Relaxed structures: CoO2

A second layer was laid on a sheet of CoO2, in different stackings. The atoms and the in-plane lattice relaxed, and the threefold axis kept the layers from sliding.

A sheet of CoO2, spin-polarized, relaxed in r2SCAN+D3(BJ) (VASP):
3
Lattice="2.7774 0 0 -1.3887 2.4053 0 0 0 14.856" pbc="T T F"
O 1.389 0.802 6.492
Co 0 0 7.428
O 0 1.604 8.364

A sheet of CoO2, spin-polarized, relaxed in rev-vdW-DF2 (VASP):
3
Lattice="2.7992 0 0 -1.3996 2.4242 0 0 0 14.856" pbc="T T F"
O 1.4 0.808 6.492
Co 0 0 7.428
O 0 1.616 8.364

A sheet of CoO2, two layers, parallel, O over Co, spin-polarized, relaxed in r2SCAN+D3(BJ) (VASP):
6
Lattice="2.7785 0 0 -1.3892 2.4062 0 0 0 19.7446" pbc="T T F"
O 0 0 6.722
Co 0 1.604 7.658
O 1.389 0.802 8.592
O 0 1.604 11.152
Co 1.389 0.802 12.086
O 0 0 13.022

A sheet of CoO2, two layers, parallel, O over Co, spin-polarized, relaxed in rev-vdW-DF2 (VASP):
6
Lattice="2.8019 0 0 -1.4009 2.4265 0 0 0 19.7446" pbc="T T F"
O 0 0 6.75
Co 0 1.618 7.684
O 1.401 0.809 8.617
O 0 1.618 11.128
Co 1.401 0.809 12.06
O 0 0 12.994

A sheet of CoO2, two layers, parallel, O over O, spin-polarized, relaxed in r2SCAN+D3(BJ) (VASP):
6
Lattice="2.7783 0 0 -1.3892 2.4061 0 0 0 20.4446" pbc="T T F"
O 0 0 6.936
Co 0 1.604 7.872
O 1.389 0.802 8.805
O 1.389 0.802 11.639
Co 0 0 12.573
O 0 1.604 13.509

A sheet of CoO2, two layers, parallel, O over O, spin-polarized, relaxed in rev-vdW-DF2 (VASP):
6
Lattice="2.8032 0 0 -1.4016 2.4277 0 0 0 20.4446" pbc="T T F"
O 0 0 7.003
Co 0 1.618 7.936
O 1.402 0.809 8.865
O 1.402 0.809 11.58
Co 0 0 12.508
O 0 1.618 13.441

A sheet of CoO2, two layers, parallel, O over a deeper O, spin-polarized, relaxed in r2SCAN+D3(BJ) (VASP):
6
Lattice="2.7787 0 0 -1.3894 2.4064 0 0 0 19.7446" pbc="T T F"
O 0 0 6.769
Co 0 1.604 7.704
O 1.389 0.802 8.638
O 0 0 11.106
Co 0 1.604 12.041
O 1.389 0.802 12.976

A sheet of CoO2, two layers, parallel, O over a deeper O, spin-polarized, relaxed in rev-vdW-DF2 (VASP):
6
Lattice="2.8026 0 0 -1.4013 2.4271 0 0 0 19.7446" pbc="T T F"
O 0 0 6.821
Co 0 1.618 7.753
O 1.401 0.809 8.685
O 0 0 11.06
Co 0 1.618 11.992
O 1.401 0.809 12.924

A sheet of CoO2, two layers, turned 180°, O over O, spin-polarized, relaxed in r2SCAN+D3(BJ) (VASP):
6
Lattice="2.7782 0 0 -1.3891 2.406 0 0 0 20.4446" pbc="T T F"
O 0 0 6.932
Co 0 1.604 7.869
O 1.389 0.802 8.802
O 1.389 0.802 11.643
Co 0 1.604 12.576
O 0 0 13.512

A sheet of CoO2, two layers, turned 180°, O over O, spin-polarized, relaxed in rev-vdW-DF2 (VASP):
6
Lattice="2.8036 0 0 -1.4018 2.428 0 0 0 20.4446" pbc="T T F"
O 0 0 7.007
Co 0 1.619 7.939
O 1.402 0.809 8.868
O 1.402 0.809 11.577
Co 0 1.619 12.505
O 0 0 13.438
